Ga7AlTe2Se6 (P3m1)

The starting structure is that of GaSe (P6_3mc), with 1/4 of the Se replaced by Te and 1/8 of the Ga replaced by Al in one ordered arrangement.

The geometry is from HSE06+D3 (VASP, 450 eV cutoff) under symmetry constraints. Values from r2SCAN+D3(BJ) (VASP) follow a separate relaxation.

Computing times, on virtual CPUs of a shared Intel Xeon server
Method | k-points | One run
HSE06+D3 (VASP) | 4×4×1 | not given
r2SCAN+D3(BJ) (VASP) | 7×7×1 | not given
r2SCAN (GPAW) | 7×7×1 | 3.5 min on 2 CPUs
mBEEF (VASP) | 7×7×1 | not given
r2SCAN0 (VASP) | 4×4×1 | not given
One run is the wall time to compute the 16-atom cell from scratch, at fixed geometry with those k-points, plus any analysis of its bands, orbitals and charges, which differs between methods. Semilocal runs correct the energies, forces and stresses of HSE06+D3 (VASP) for a coarse k-mesh, and a single run's time leaves them out.

Spin-orbit coupling is left out of the properties listed below, though the crystal holds Te. HSE06+D3 (VASP): In tests on layered crystals, this functional mostly had a layer's own lattice within 1%, but put the layers 2 to 3% too far apart. The HSE06+D3 k-mesh is coarse, which can put its gap about 0.05 eV off.

Property | Method and value
Band gap (eV) | HSE06+D3 gives 1.63, r2SCAN+D3(BJ) gives 1.09
Formation energy (eV/atom) | r2SCAN+D3(BJ) gives −0.608
Volume per atom (Å³) | HSE06+D3 gives 26.45, r2SCAN+D3(BJ) gives 25.94

r2SCAN0 typically makes a semiconductor's gap 0.7 eV too wide. The hybrid r2SCAN0 in the program VASP disagrees on the band gap, giving 2.42 eV. Rev-vdW-DF2 in the program VASP disagrees on the band gap, giving 0.53 eV.

At 0 K, the machine-learned potential PET-MAD-S 1.6+D3(BJ) finds no imaginary vibration in a supercell of 64 atoms.

Trigonal, P3m1 (No. 156), with a = 3.838 Å, c = 33.172 Å
Al 1a (0, 0, 0.0363)
Ga 1b (1/3, 2/3, 0.2057), 1a (0, 0, 0.5465), 1c (2/3, 1/3, 0.7163), 1b (1/3, 2/3, 0.2793), 1c (2/3, 1/3, 0.7902), 1a (0, 0, 0.9610), 1a (0, 0, 0.4728)
Se 1a (0, 0, 0.6826), 1c (2/3, 1/3, 0.9271), 1c (2/3, 1/3, 0.0689), 1a (0, 0, 0.1720), 1b (1/3, 2/3, 0.5801), 1a (0, 0, 0.8238)
Te 1a (0, 0, 0.3204), 1b (1/3, 2/3, 0.4317)